Relaxed structures: In3GaP4

In In3GaP4, every P atom was replaced by N, As or Sb. Each began in the structure of In3GaP4, and the atoms and the lattice relaxed within its symmetry.

In3GaP4 (R3m), relaxed in PBE (SIESTA):
{"group": "R3m", "cell": {"a": 4.152, "c": 40.75}, "sites": [["Ga", "3a", 0, 0, 0.4998], ["In", "3a", 0, 0, 0.2477], ["In", "3a", 0, 0, 0.7522], ["In", "3a", 0, 0, 0.9999], ["P", "3a", 0, 0, 0.1841], ["P", "3a", 0, 0, 0.4409], ["P", "3a", 0, 0, 0.6888], ["P", "3a", 0, 0, 0.9366]]}

In3GaN4 (R3m), relaxed in PBEsol (our DFT code):
{"group": "R3m", "cell": {"a": 3.439, "c": 33.873}, "sites": [["Ga", "3a", 0, 0, 0.4992], ["In", "3a", 0, 0, 0.2468], ["In", "3a", 0, 0, 0.753], ["In", "3a", 0, 0, 0.9999], ["N", "3a", 0, 0, 0.1826], ["N", "3a", 0, 0, 0.4423], ["N", "3a", 0, 0, 0.6896], ["N", "3a", 0, 0, 0.9365]]}

In3GaSb4 (R3m), relaxed in PBEsol (our DFT code):
{"group": "R3m", "cell": {"a": 4.54, "c": 44.531}, "sites": [["Ga", "3a", 0, 0, 0.5002], ["In", "3a", 0, 0, 0.2478], ["In", "3a", 0, 0, 0.7519], ["In", "3a", 0, 0, 0.9999], ["Sb", "3a", 0, 0, 0.1844], ["Sb", "3a", 0, 0, 0.4406], ["Sb", "3a", 0, 0, 0.6886], ["Sb", "3a", 0, 0, 0.9367]]}

In3GaSb4 (R3m), relaxed in PBE (SIESTA):
{"group": "R3m", "cell": {"a": 4.633, "c": 45.442}, "sites": [["Ga", "3a", 0, 0, 0.5001], ["In", "3a", 0, 0, 0.2479], ["In", "3a", 0, 0, 0.7518], ["In", "3a", 0, 0, 0.9999], ["Sb", "3a", 0, 0, 0.1846], ["Sb", "3a", 0, 0, 0.4405], ["Sb", "3a", 0, 0, 0.6885], ["Sb", "3a", 0, 0, 0.9367]]}

In3GaAs4 (R3m), held on the lattice of In3GaP4, relaxed in PBEsol (our DFT code):
{"group": "R3m", "cell": {"a": 4.08, "c": 40.07}, "sites": [["As", "3a", 0, 0, 0.1837], ["As", "3a", 0, 0, 0.4413], ["As", "3a", 0, 0, 0.689], ["As", "3a", 0, 0, 0.9366], ["Ga", "3a", 0, 0, 0.5005], ["In", "3a", 0, 0, 0.2472], ["In", "3a", 0, 0, 0.7521], ["In", "3a", 0, 0, 0.9997]]}
